Ge2Sc2Te5 (R3m)

Ge2Sc2Te5 was built from Ge2Bi2Te5 (R3m) by replacing Bi by Sc.

We optimised the atoms and lattice with plane-wave rev-vdW-DF2 in VASP, keeping the symmetry.

Computing times, on virtual CPUs of a shared server
Method | k-points | One run
rev-vdW-DF2 (VASP) | 8×8×8 | 3 min on 16 CPUs
r2SCAN+rVV10 (VASP) | 8×8×8 | 18 min on 4 CPUs
One run is the wall time to compute the 9-atom cell from scratch, at fixed geometry with those k-points, plus any analysis of its bands, orbitals and charges, which differs between methods.

The density of states is a broadened average over interpolated bands, and can be 20% or more from the value at the Fermi level itself.

The crystal is trigonal (R3m). Its primitive cell in POSCAR format:
Ge2Sc2Te5
1.0
2.0428 3.5383 0
-2.0428 3.5383 0
0 -2.3588 17.9368
Ge Te Sc
2 5 2
Direct
0.9104 0.9104 0.7311
0.5054 0.5054 0.5162
0.3961 0.3961 0.1883
0.2003 0.2003 0.6008
0.7938 0.7938 0.3815
0.9984 0.9984 0.9953
0.6046 0.6046 0.8138
0.0967 0.0967 0.29
0.6943 0.6943 0.083

Property | rev-vdW-DF2
Formation energy (eV/atom) | −0.697
Volume per atom (Å³) | 28.81
Density of states at E_F (states/eV per atom) | 0.21

It has no band gap in rev-vdW-DF2, and the states at the Fermi level are mainly Sc d and Te p.